Relaxed structures: Hg4Te3Se

In Hg4Te3Se, one Hg atom in 16 was replaced by Zn or In. All runs used one cell of 32 atoms, in which the atoms and the lattice relaxed.

Zn substituting for Hg in Hg4Te3Se (P-43m), 1 in 16, relaxed in PBE (VASP):
{"group": "R3m", "cell": {"a": 18.473, "c": 11.305}, "sites": [["Hg", "9b", 0.0808, 0.1616, 0.6745], ["Hg", "9b", 0.1668, 0.3336, 0.323], ["Hg", "9b", 0.1688, 0.0844, 0.334], ["Hg", "18c", 0.004, 0.249, 0.0031], ["Se", "3a", 0, 0, 0.7637], ["Se", "9b", 0.1672, 0.3344, 0.0806], ["Te", "9b", 0.0837, 0.1673, 0.4197], ["Te", "9b", 0.1564, 0.0782, 0.079], ["Te", "18c", 0.0003, 0.2515, 0.7497], ["Zn", "3a", 0, 0, 0.9873]]}

In substituting for Hg in Hg4Te3Se (P-43m), 1 in 16, relaxed in PBE (VASP):
{"group": "R3m", "cell": {"a": 18.629, "c": 11.36}, "sites": [["Hg", "9b", 0.0826, 0.1651, 0.6708], ["Hg", "9b", 0.1668, 0.3337, 0.3267], ["Hg", "9b", 0.1693, 0.0846, 0.3388], ["Hg", "18c", 0.0077, 0.2547, 0.001], ["In", "3a", 0, 0, 0.9909], ["Se", "3a", 0, 0, 0.7529], ["Se", "9b", 0.1674, 0.3349, 0.083], ["Te", "9b", 0.0836, 0.1671, 0.4175], ["Te", "9b", 0.1664, 0.0832, 0.0815], ["Te", "18c", 0.0003, 0.2511, 0.7493]]}
